Pd2Ge3Si (Aem2)

Pd2Ge3Si was built from Ni2Ge3Si (Aem2; itself made from NiGe2 by substitution) by replacing Ni by Pd.

How was it computed?
Structure relaxed by r2SCAN in the program VASP. Relaxed separately: PBEsol (VASP) and the machine-learned potential PET-OMat-S.

Computing times, on virtual CPUs of a shared Intel Xeon server
Method | k-points | One run
r2SCAN (VASP) | 6×6×6 | 4.5 min on 16 CPUs
PBEsol (VASP) | 6×6×6 | 3.8 min on 4 CPUs
PET-OMat-S | n/a | under 1 s on 1 CPU
One run is the wall time to compute the 12-atom cell from scratch, at fixed geometry with those k-points, plus any analysis of its bands, orbitals and charges, which differs between methods.

The density of states is a broadened average over interpolated bands, and can be 20% or more from the value at the Fermi level itself.

Where are the atoms?
{"space_group": "Aem2 (No. 39)", "abc_angstrom": [5.903, 11.664, 5.906], "angles": [90, 90, 90], "sites": [["Si", "4c", 0.0913, 0.25, 0.0944], ["Pd", "8d", 0.2436, 0.1357, 0.7546], ["Ge", "4c", 0.3897, 0.25, 0.3882], ["Ge", "4a", 0, 0, 0.0105], ["Ge", "4b", 0.5, 0, 0.4976]]}

What does the calculation predict?
Method | Formation energy (eV/atom) | Volume per atom (Å³) | Bulk modulus (GPa) | Density of states within 0.4 eV of E_F (states/eV per atom)
r2SCAN | −0.139 | 16.94 | n/a | 0.32
PBEsol | −0.281 | 16.67 | n/a | 0.33
PET-OMat-S | −0.213 | 17.40 | 108 | n/a

It has no band gap in r2SCAN, and the states at the Fermi level are mainly Pd d and Ge p.

What is known of its stability?
At 0 K, PET-OMat-S finds no imaginary vibration at the zone centre.